Relaxed structures: Mn3Ge

In Mn3Ge, every Mn atom was replaced by Cr, Fe, Cu or Re. Each began in the structure of Mn3Ge, and the atoms and the lattice relaxed within its symmetry.

Mn3Ge (I4/mmm), spin-polarized, relaxed in PBEsol (our DFT code):
{"group": "I4/mmm", "cell": {"a": 3.673, "c": 6.977}, "sites": [["Ge", "2b", 0, 0, 0.5], ["Mn", "2a", 0, 0, 0], ["Mn", "4d", 0, 0.5, 0.25]]}

Mn3Ge (I4/mmm), spin-polarized, relaxed in r2SCAN (VASP):
{"group": "I4/mmm", "cell": {"a": 3.757, "c": 7.294}, "sites": [["Ge", "2b", 0, 0, 0.5], ["Mn", "2a", 0, 0, 0], ["Mn", "4d", 0, 0.5, 0.25]]}

Cr3Ge (Fm-3m), spin-polarized, relaxed in PBEsol (our DFT code):
{"group": "Fm-3m", "cell": {"a": 5.755}, "sites": [["Cr", "4a", 0, 0, 0], ["Cr", "8c", 0.25, 0.25, 0.25], ["Ge", "4b", 0, 0, 0.5]]}

Cr3Ge (Fm-3m), spin-polarized, relaxed in r2SCAN (VASP):
{"group": "Fm-3m", "cell": {"a": 5.959}, "sites": [["Cr", "4a", 0, 0, 0], ["Cr", "8c", 0.25, 0.25, 0.25], ["Ge", "4b", 0, 0, 0.5]]}

Cu3Ge (I4/mmm), relaxed in PBEsol (our DFT code):
{"group": "I4/mmm", "cell": {"a": 3.662, "c": 7.29}, "sites": [["Cu", "2a", 0, 0, 0], ["Cu", "4d", 0, 0.5, 0.25], ["Ge", "2b", 0, 0, 0.5]]}

Re3Ge (I4/mmm), unstable to distortion according to a learned potential, relaxed in r2SCAN (VASP):
{"group": "I4/mmm", "cell": {"a": 3.75, "c": 8.304}, "sites": [["Ge", "2b", 0, 0, 0.5], ["Re", "2a", 0, 0, 0], ["Re", "4d", 0, 0.5, 0.25]]}

Re3Ge (I4/mmm), held on the lattice of Mn3Ge, relaxed in PBEsol (our DFT code):
{"group": "I4/mmm", "cell": {"a": 3.673, "c": 6.977}, "sites": [["Ge", "2b", 0, 0, 0.5], ["Re", "2a", 0, 0, 0], ["Re", "4d", 0, 0.5, 0.25]]}

Re3Ge (I4/mmm), held on the lattice of Mn3Ge, relaxed in r2SCAN (VASP):
{"group": "I4/mmm", "cell": {"a": 3.757, "c": 7.293}, "sites": [["Ge", "2b", 0, 0, 0.5], ["Re", "2a", 0, 0, 0], ["Re", "4d", 0, 0.5, 0.25]]}
